Hexagonal Y2NF2Br from first principles

Y2NF2Br was modelled from Y2NF2Cl (P-6m2; itself made from YSF by substitution) by replacing Cl by Br.

Method
Quantum ESPRESSO relaxed the cell in LDA, with GBRV 1.5 ultrasoft LDA pseudopotentials, cutoffs of 45 Ry for the orbitals and 360 Ry for the density, and Gaussian smearing of 0.02 eV. That geometry also served for the hybrid HSE06@PBE (GPAW). A copy was also relaxed with the machine-learned potential PET-MAD-S 1.6+D3(BJ).

Computing times, on virtual CPUs of a shared server
Method | k-points | One run
LDA (Quantum ESPRESSO) | 7×7×2 | not given
GLLB-SC (GPAW) | 7×7×2 | 6.9 min on 2 CPUs
HSE06@PBE (GPAW) | 4×4×1 | 2 min on 4 CPUs
PET-MAD-S 1.6+D3(BJ) | n/a | under 1 s on 1 CPU
One run is the wall time to compute the 12-atom cell from scratch, at fixed geometry with those k-points, plus any analysis of its bands, orbitals and charges, which differs between methods.

A machine-learned potential finds that this structure, once disturbed, distorts and gains at least 30 meV per atom. The formation energy's elemental references include the Br2 molecule.

Properties
Method | Band gap (eV) | Formation energy (eV/atom) | Volume per atom (Å³)
LDA | 2.46 | −3.017 | 16.82
HSE06@PBE | 4.07 | n/a | n/a
PET-MAD-S 1.6+D3(BJ) | n/a | −3.103 | 17.57

In LDA the gap is nearly direct; the valence edge is mainly N p; the conduction edge is mainly Y d.

Stability
At 0 K, PET-MAD-S 1.6+D3(BJ) finds it unstable, with imaginary vibration at the zone centre (down to 212i cm⁻¹).

Structure
data_Y2NF2Br
_symmetry_space_group_name_H-M 'P-6m2'
_symmetry_Int_Tables_number 187
_cell_length_a 3.887
_cell_length_b 3.887
_cell_length_c 15.428
_cell_angle_alpha 90
_cell_angle_beta 90
_cell_angle_gamma 120
loop_
_atom_site_label
_atom_site_fract_x
_atom_site_fract_y
_atom_site_fract_z
N1 0.6667 0.3333 0.3508
F1 0.3333 0.6667 0.5
F2 0 0 0.5
F3 0 0 0
F4 0.6667 0.3333 0
Br1 0.3333 0.6667 0.1794
Y1 0.6667 0.3333 0.5
Y2 0.3333 0.6667 0
Y3 0 0 0.3176